Relaxed structures: Zn4TeO7

In Zn4TeO7, every Te atom was replaced by S, Se or W. Each began in the structure of Zn4TeO7, and the atoms and the lattice relaxed within its symmetry.

Zn4TeO7 (F-43m), relaxed in LDA (VASP) (doubtful):
{"group": "F-43m", "cell": {"a": 8.495}, "sites": [["O", "4c", 0.25, 0.25, 0.25], ["O", "24f", 0, 0, 0.2306], ["Te", "4a", 0, 0, 0], ["Zn", "16e", 0.1237, 0.1237, 0.3763]]}

Zn4SeO7 (F-43m), held on the lattice of Zn4TeO7, relaxed in LDA (VASP):
{"group": "F-43m", "cell": {"a": 8.495}, "sites": [["O", "4c", 0.25, 0.25, 0.25], ["O", "24f", 0, 0, 0.2232], ["Se", "4a", 0, 0, 0], ["Zn", "16e", 0.1238, 0.1238, 0.3762]]}
